Orthorhombic La7Sn3N2 from first principles

This crystal was built from La7Sn3O2 (Cmmm) by replacing O by N.

The geometry is from r2SCAN (VASP, 520 eV cutoff) under symmetry constraints. Values from PBEsol (VASP), the machine-learned potential MACE-MPA-0 and GAM (VASP) follow a separate relaxation.

Computing times, on virtual CPUs of a shared Intel Xeon server
Method | k-points | One run
r2SCAN (VASP) | 7×6×6 | 6.5 min on 16 CPUs
PBEsol (VASP) | 7×6×6 | 4.2 min on 16 CPUs
GAM (VASP) | 7×6×6 | 6.6 min on 16 CPUs
MACE-MPA-0 | n/a | under 1 s on 1 CPU
One run is the wall time to compute the 12-atom cell from scratch, at fixed geometry with those k-points, plus any analysis of its bands, orbitals and charges, which differs between methods.

GAM is a nonseparable gradient functional of the Minnesota family, made for molecules, including those with transition metals. The density of states is a broadened average over interpolated bands, and can be 20% or more from the value at the Fermi level itself.

The crystal is orthorhombic (Cmmm). Its primitive cell in fractional coordinates:
a, b, c = 4.973, 5.157, 13.139 Å; α, β, γ = 78.68°, 90°, 90°
N 0 0.8968 0.2065
N 0 0.1032 0.7935
Sn 0.5 0.5 0
Sn 0.5 0.6903 0.6194
Sn 0.5 0.3097 0.3806
La 0 0 0
La 0 0.7989 0.4021
La 0 0.2011 0.5979
La 0 0.6012 0.7976
La 0 0.3988 0.2024
La 0.5 0.9041 0.1918
La 0.5 0.0959 0.8082

At 0 K, MACE-MPA-0 finds no imaginary vibration in a supercell of 48 atoms.

Formation energy (eV/atom): r2SCAN gives −1.111, PBEsol gives −1.019, MACE-MPA-0 gives −0.976, GAM gives −0.634
Volume per atom (Å³): r2SCAN gives 27.54, PBEsol gives 26.31, MACE-MPA-0 gives 27.38, GAM gives 28.33
Bulk modulus (GPa): MACE-MPA-0 gives 53
Density of states within 0.4 eV of E_F (states/eV per atom): r2SCAN gives 0.59, PBEsol gives 0.64, GAM gives 1.08

It has no band gap in r2SCAN, and the states at the Fermi level are mainly La d.